Trigonal Hf3ZrS5Te3 from first principles

The starting structure is that of HfS2 (P-3m1), with 1/4 of the Hf replaced by Zr and 3/8 of the S replaced by Te in one ordered arrangement.

How was it computed?
We optimised the atoms and lattice with plane-wave r2SCAN+D3(BJ) in our DFT code, keeping the symmetry. We then ran the hybrid HSE06+D3(BJ) (VASP) on the result. For comparison we relaxed it with rVV10 (our DFT code).

Computing times, on virtual CPUs of a shared AMD EPYC server
Method | k-points | One run
r2SCAN+D3(BJ) (our DFT code) | 9×9×1 | 1.7 min on 1 CPU
rVV10 (our DFT code) | 9×9×1 | 44 s on 1 CPU
r2SCAN (our DFT code) | 9×9×1 | 1.7 min on 1 CPU
HSE12s (our DFT code) | 5×5×1 | 2.5 min on 2 CPUs
HSE06+D3(BJ) (VASP) | 8×8×1 | not given
One run is the wall time to compute the 12-atom cell from scratch, at fixed geometry with those k-points, plus any analysis of its bands, orbitals and charges, which differs between methods. HSE06+D3(BJ) (VASP) takes its exact exchange from every second k-point along each axis.

The formation energy's elemental references include the S8 molecule. HSE06+D3(BJ) tends to make a metal's bands too wide and its moments too large, so a GGA is often nearer to measurement. The density of states is a broadened average over interpolated bands, and can be 20% or more from the value at the Fermi level itself.

Where are the atoms?
The crystal is trigonal (P3m1). Its primitive cell in POSCAR format:
Hf3ZrS5Te3
1.0
3.75 0 0
-1.875 3.2476 0
0 0 25.0539
S Zr Te Hf
5 1 3 3
Direct
0.3333 0.6667 0.0638
0.6667 0.3333 0.4385
0.3333 0.6667 0.3181
0.3333 0.6667 0.549
0.3333 0.6667 0.8055
0 0 0.0105
0.6667 0.3333 0.1904
0.6667 0.3333 0.6777
0.6667 0.3333 0.9335
0 0 0.266
0 0 0.4937
0 0 0.7532

What is known of its stability?
At 0 K, r2SCAN+D3(BJ) finds no imaginary vibration at the zone centre.

What does the calculation predict?
Property | Method and value
Formation energy (eV/atom) | r2SCAN+D3(BJ) gives −1.539, rVV10 gives −1.340
Volume per atom (Å³) | r2SCAN+D3(BJ) gives 25.43, rVV10 gives 25.88
Bulk modulus (GPa) | rVV10 gives 33
Density of states within 0.4 eV of E_F (states/eV per atom) | r2SCAN+D3(BJ) gives 0.22, HSE06+D3(BJ) gives 0.14, rVV10 gives 0.29
Shear modulus (GPa) | rVV10 gives 20

It has no band gap in r2SCAN+D3(BJ), and the states at the Fermi level are mainly Hf d and Zr d. It has none in HSE06+D3(BJ) either.